Crystal record: Y3Ru2Cd (P4/mmm)

This crystal was modelled from Y3Ru2Zn (P4/mmm) by replacing Zn by Cd.

Structure relaxed by r2SCAN in the program VASP. Relaxed separately: PBEsol (VASP) and the machine-learned potential PET-OMAD-S.

Computing times, on virtual CPUs of a shared AMD EPYC server
Method | k-points | One run
r2SCAN (VASP) | 11×11×4 | not given
r2SCAN (GPAW) | 11×11×4 | 2 min on 6 CPUs
PBEsol (VASP) | 11×11×4 | not given
MS1 (VASP) | 11×11×4 | not given
SCAN (VASP) | 11×11×4 | not given
PET-OMAD-S | n/a | under 1 s on 1 CPU
PBEsol+DMFT (w2dynamics) | 12×12×4 | not given
One run is the wall time to compute the 6-atom cell from scratch, at fixed geometry with those k-points, plus any analysis of its bands, orbitals and charges, which differs between methods. DMFT's k-points and times are for primitive cells, which can have fewer atoms, and one run covers its bands and all the iterations of its loop.

The density of states is a broadened average over interpolated bands, and can be 20% or more from the value at the Fermi level itself. A review of the runs doubts the density of states, as the average over energy may be far from the value at the Fermi level itself, and can even change the other way.

The crystal is tetragonal, P4/mmm (No. 123), with a = 3.442 Å, c = 11.015 Å. Its sites are Cd 1d (1/2, 1/2, 1/2); Y 1a (0, 0, 0), 2g (0, 0, 0.3019); Ru 2h (1/2, 1/2, 0.1577).

At 0 K, PET-OMAD-S finds no imaginary vibration in a supercell of 24 atoms.

Method | Formation energy (eV/atom) | Volume per atom (Å³) | Bulk modulus (GPa) | Density of states within 0.4 eV of E_F (states/eV per atom)
r2SCAN | −0.411 | 21.75 | n/a | 0.56
PBEsol | −0.339 | 20.97 | n/a | 0.59
PET-OMAD-S | −0.354 | 20.93 | 86 | n/a

It has no band gap in r2SCAN. Dynamical mean-field theory (PBEsol+DMFT in w2dynamics; U = 4.7 eV and J = 0.62 eV on Ru d) describes the paramagnet at 600 K. Such results depend on U and J. The paramagnet is a Fermi liquid. It has a mass enhancement of 1.1 and no large unscreened d moment.